Crystal record: SnGeP2 (I-42d)

This crystal was modelled from SnGeN2 (I-42d; itself made from MgSiN2 by substitution) by replacing N by P.

How was it computed?
Structure relaxed by PBEsol in the program VASP.

Computing times, on virtual CPUs of a shared server
Method | k-points | One run
PBEsol (VASP) | 9×9×9 | 3.4 min on 2 CPUs
One run is the wall time to compute the 8-atom cell from scratch, at fixed geometry with those k-points, plus any analysis of its bands, orbitals and charges, which differs between methods.

A machine-learned potential finds that this structure, once disturbed, distorts and gains at least 100 meV per atom. The density of states is a broadened average over interpolated bands, and can be 20% or more from the value at the Fermi level itself. The formation energy's elemental references include orthorhombic P.

What does the calculation predict?
Property | PBEsol
Formation energy (eV/atom) | 0.133
Volume per atom (Å³) | 21.58
Density of states at E_F (states/eV per atom) | 0.28

It has no band gap in PBEsol. The machine-learned potential SevenNet-0 has no result, as it relaxes the crystal to another structure.

What is known of its stability?
In PBEsol it is unstable against its elements.

Where are the atoms?
The crystal is tetragonal (I-42d). Its primitive cell in extended XYZ format, in Å:
8
Lattice="-3.3088 3.3088 3.9422 3.3088 -3.3088 3.9422 3.3088 3.3088 -3.9422" pbc="T T T"
P 1.654 1.974 2.957
P 1.974 -1.654 4.928
P 1.654 1.335 -0.986
P 1.335 4.963 0.986
Ge 0 0 0
Ge 0 3.309 1.971
Sn 3.309 0 1.971
Sn 0 0 3.942